Relaxed structures: VPt6Pd

One point defect at a time was put into VPt6Pd: V vacancy; Pd vacancy; V-on-Pd antisite. The perfect cell has 32 atoms. Its lattice was held, and the atoms relaxed.

VPt6Pd (P4/mmm), relaxed in PBEsol:
{"group": "P4/mmm", "cell": {"a": 3.878, "c": 7.766}, "sites": [["Pd", "1b", 0, 0, 0.5], ["Pt", "1c", 0.5, 0.5, 0], ["Pt", "1d", 0.5, 0.5, 0.5], ["Pt", "4i", 0, 0.5, 0.2401], ["V", "1a", 0, 0, 0]]}

A neutral V vacancy in VPt6Pd (P4/mmm), 32-atom cell, relaxed in PBEsol:
{"group": "I4/mmm", "cell": {"a": 7.757, "c": 15.532}, "sites": [["Pd", "4d", 0, 0.5, 0.25], ["Pd", "4e", 0, 0, 0.2488], ["Pt", "8f", 0.25, 0.25, 0.25], ["Pt", "8h", 0.2496, 0.2496, 0.5], ["Pt", "16n", 0, 0.2484, 0.1191], ["Pt", "16n", 0, 0.251, 0.3794], ["V", "2b", 0, 0, 0.5], ["V", "4c", 0, 0.5, 0]]}

A neutral Pd vacancy in VPt6Pd (P4/mmm), 32-atom cell, relaxed in PBEsol:
{"group": "I4/mmm", "cell": {"a": 7.757, "c": 15.532}, "sites": [["Pd", "2b", 0, 0, 0.5], ["Pd", "4c", 0, 0.5, 0], ["Pt", "8f", 0.25, 0.25, 0.25], ["Pt", "8h", 0.2482, 0.2482, 0], ["Pt", "16n", 0, 0.2456, 0.1273], ["Pt", "16n", 0, 0.2521, 0.3703], ["V", "4d", 0, 0.5, 0.25], ["V", "4e", 0, 0, 0.2488]]}

A neutral V-on-Pd antisite in VPt6Pd (P4/mmm), 32-atom cell, spin-polarized, relaxed in PBEsol:
{"group": "I4/mmm", "cell": {"a": 7.757, "c": 15.532}, "sites": [["Pd", "2b", 0, 0, 0.5], ["Pd", "4c", 0, 0.5, 0], ["Pt", "8f", 0.25, 0.25, 0.25], ["Pt", "8h", 0.2444, 0.2444, 0], ["Pt", "16n", 0, 0.2448, 0.1282], ["Pt", "16n", 0, 0.2519, 0.3704], ["V", "2a", 0, 0, 0], ["V", "4d", 0, 0.5, 0.25], ["V", "4e", 0, 0, 0.2527]]}
